Relaxed structures: TaV5W6

The outermost plane of V on both faces of a (001) film of TaV5W6 was replaced by Ti, Nb or Hf. The film has 24 atoms in its cell. They relaxed, at the in-plane lattice that an earlier step gave it.

A (001) film of TaV5W6, about 13 Å thick ({110} on the underlying cubic axes), relaxed in PBEsol:
24
Lattice="6.1611 0 0 0 4.3563 0 0 0 23.9424" pbc="T T F"
W 1.506 2.178 6.536
W 4.655 2.178 6.536
V 0 0 6.622
V 3.081 0 6.604
W 1.501 0 8.703
W 4.66 0 8.703
V 0 2.178 8.699
Ta 3.081 2.178 8.706
V 0 0 10.896
V 3.081 0 10.902
W 1.52 2.178 10.919
W 4.642 2.178 10.919
W 1.561 0 13.023
W 4.6 0 13.023
V 0 2.178 13.04
V 3.081 2.178 13.046
Ta 0 0 15.236
V 3.081 0 15.243
W 1.579 2.178 15.239
W 4.582 2.178 15.239
V 0 2.178 17.339
V 3.081 2.178 17.32
W 1.574 0 17.406
W 4.587 0 17.406

A (001) film of TaV5W6, about 13 Å thick ({110} on the underlying cubic axes), relaxed in r2SCAN:
24
Lattice="6.1611 0 0 0 4.3563 0 0 0 23.9424" pbc="T T F"
V 3.081 0 6.536
W 1.509 2.178 6.469
W 4.652 2.178 6.469
V 0 0 6.555
W 1.499 0 8.665
W 4.662 0 8.665
V 0 2.178 8.663
Ta 3.081 2.178 8.668
V 0 0 10.883
V 3.081 0 10.887
W 1.52 2.178 10.908
W 4.641 2.178 10.908
W 1.56 0 13.034
W 4.601 0 13.034
V 0 2.178 13.055
V 3.081 2.178 13.059
Ta 0 0 15.274
V 3.081 0 15.279
W 1.581 2.178 15.278
W 4.58 2.178 15.278
V 0 2.178 17.407
V 3.081 2.178 17.387
W 1.571 0 17.473
W 4.59 0 17.473

A (001) film of TaV5W6, about 13 Å thick ({110} on the underlying cubic axes), with Ti for the outermost V, relaxed in PBEsol:
24
Lattice="6.1611 0 0 0 4.3563 0 0 0 23.8699" pbc="T T F"
Ti 3.081 0 6.435
Ti 0 0 6.467
W 1.502 2.178 6.477
W 4.659 2.178 6.477
W 1.499 0 8.693
W 4.662 0 8.693
V 0 2.178 8.669
Ta 3.081 2.178 8.66
V 0 0 10.859
V 3.081 0 10.858
W 1.519 2.178 10.883
W 4.642 2.178 10.883
W 1.562 0 12.987
W 4.599 0 12.987
V 0 2.178 13.011
V 3.081 2.178 13.011
Ta 0 0 15.209
V 3.081 0 15.201
W 1.581 2.178 15.177
W 4.58 2.178 15.177
W 1.578 0 17.393
W 4.583 0 17.393
Ti 0 2.178 17.434
Ti 3.081 2.178 17.403

A (001) film of TaV5W6, about 13 Å thick ({110} on the underlying cubic axes), with Ti for the outermost V, relaxed in r2SCAN:
24
Lattice="6.1611 0 0 0 4.3563 0 0 0 23.8699" pbc="T T F"
Ti 0 0 6.4
Ti 3.081 0 6.368
W 1.506 2.178 6.392
W 4.655 2.178 6.392
V 0 2.178 8.63
Ta 3.081 2.178 8.616
W 1.497 0 8.66
W 4.664 0 8.66
V 0 0 10.845
V 3.081 0 10.843
W 1.52 2.178 10.87
W 4.641 2.178 10.87
W 1.56 0 12.999
W 4.601 0 12.999
V 0 2.178 13.027
V 3.081 2.178 13.025
V 3.081 0 15.24
W 1.583 2.178 15.21
W 4.578 2.178 15.21
Ta 0 0 15.253
W 1.575 0 17.477
W 4.586 0 17.477
Ti 0 2.178 17.502
Ti 3.081 2.178 17.47

A (001) film of TaV5W6, about 13 Å thick ({110} on the underlying cubic axes), with Nb for the outermost V, relaxed in PBEsol:
24
Lattice="6.1611 0 0 0 4.3563 0 0 0 23.8699" pbc="T T F"
Nb 3.081 0 6.346
Nb 0 0 6.363
W 1.521 2.178 6.455
W 4.64 2.178 6.455
W 1.5 0 8.673
W 4.661 0 8.673
V 0 2.178 8.656
Ta 3.081 2.178 8.662
V 0 0 10.856
V 3.081 0 10.863
W 1.519 2.178 10.88
W 4.643 2.178 10.88
W 1.562 0 12.99
W 4.599 0 12.99
V 0 2.178 13.006
V 3.081 2.178 13.014
Ta 0 0 15.208
V 3.081 0 15.214
W 1.58 2.178 15.196
W 4.581 2.178 15.196
W 1.559 0 17.415
W 4.602 0 17.415
Nb 0 2.178 17.523
Nb 3.081 2.178 17.506

A (001) film of TaV5W6, about 13 Å thick ({110} on the underlying cubic axes), with Nb for the outermost V, relaxed in r2SCAN:
24
Lattice="6.1611 0 0 0 4.3563 0 0 0 23.8699" pbc="T T F"
Nb 0 0 6.29
Nb 3.081 0 6.277
W 1.522 2.178 6.39
W 4.639 2.178 6.39
W 1.498 0 8.636
W 4.663 0 8.636
V 0 2.178 8.62
Ta 3.081 2.178 8.623
V 0 0 10.843
V 3.081 0 10.85
W 1.52 2.178 10.867
W 4.642 2.178 10.867
W 1.561 0 13.003
W 4.6 0 13.003
V 0 2.178 13.02
V 3.081 2.178 13.027
Ta 0 0 15.247
W 1.582 2.178 15.234
W 4.579 2.178 15.234
V 3.081 0 15.25
W 1.558 0 17.48
W 4.603 0 17.48
Nb 0 2.178 17.593
Nb 3.081 2.178 17.58

A (001) film of TaV5W6, about 13 Å thick ({110} on the underlying cubic axes), with Hf for the outermost V, relaxed in PBEsol:
24
Lattice="6.1611 0 0 0 4.3563 0 0 0 23.8699" pbc="T T F"
Hf 0 0 6.29
Hf 3.081 0 6.262
W 1.513 2.178 6.434
W 4.648 2.178 6.434
W 1.498 0 8.699
W 4.663 0 8.699
V 0 2.178 8.67
Ta 3.081 2.178 8.655
V 0 0 10.859
V 3.081 0 10.86
W 1.519 2.178 10.879
W 4.642 2.178 10.879
W 1.562 0 12.991
W 4.599 0 12.991
V 0 2.178 13.01
V 3.081 2.178 13.011
Ta 0 0 15.215
V 3.081 0 15.2
W 1.582 2.178 15.171
W 4.579 2.178 15.171
W 1.567 0 17.436
W 4.594 0 17.436
Hf 0 2.178 17.608
Hf 3.081 2.178 17.58

A (001) film of TaV5W6, about 13 Å thick ({110} on the underlying cubic axes), with Hf for the outermost V, relaxed in r2SCAN:
24
Lattice="6.1611 0 0 0 4.3563 0 0 0 23.8699" pbc="T T F"
Hf 0 0 6.226
Hf 3.081 0 6.197
W 1.514 2.178 6.354
W 4.647 2.178 6.354
V 0 2.178 8.633
Ta 3.081 2.178 8.613
W 1.496 0 8.665
W 4.665 0 8.665
V 0 0 10.847
V 3.081 0 10.846
W 1.52 2.178 10.867
W 4.641 2.178 10.867
W 1.561 0 13.003
W 4.6 0 13.003
V 0 2.178 13.024
V 3.081 2.178 13.023
V 3.081 0 15.237
W 1.585 2.178 15.204
W 4.577 2.178 15.204
Ta 0 0 15.257
W 1.567 0 17.516
W 4.594 0 17.516
Hf 3.081 2.178 17.644
Hf 0 2.178 17.673
